Relaxed structures: TiSi2

The outermost plane of Ti on both faces of a (001) film of TiSi2 was replaced by V, Zr or Ta. The film has 15 atoms in its cell. They relaxed, at the in-plane lattice that an earlier step gave it.

A (001) film of TiSi2, about 11 Å thick, with V for the outermost Ti, relaxed in PBEsol:
15
Lattice="4.7303 -0.0001 0 -2.3375 4.1124 0 0 0 21.5109" pbc="T T F"
Si 0.001 1.532 6.482
Si 2.391 2.58 6.482
V 2.365 0 6.699
Ti 0 0 8.574
Si 2.366 1.383 8.65
Si 0.026 2.73 8.65
Si 1.205 0.675 10.755
Ti -1.169 2.056 10.755
Si 1.187 3.437 10.755
Si 3.567 0.684 12.861
Ti 1.196 2.056 12.937
Si -1.174 3.428 12.861
V 2.365 0 14.811
Si -0.135 1.298 15.029
Si 2.528 2.815 15.029

A (001) film of TiSi2, about 11 Å thick, with Ta for the outermost Ti, relaxed in PBEsol:
15
Lattice="4.7303 -0.0001 0 -2.3375 4.1124 0 0 0 21.5109" pbc="T T F"
Si -0.015 1.389 6.411
Si 2.408 2.724 6.411
Ta 2.365 0 6.556
Ti 0 0 8.603
Si 2.347 1.417 8.638
Si 0.045 2.696 8.638
Si 1.221 0.666 10.755
Ti -1.169 2.056 10.755
Si 1.172 3.447 10.755
Si 3.606 0.685 12.873
Ti 1.196 2.056 12.908
Si -1.213 3.428 12.873
Ta 2.365 0 14.955
Si -0.018 1.383 15.1
Si 2.411 2.729 15.1
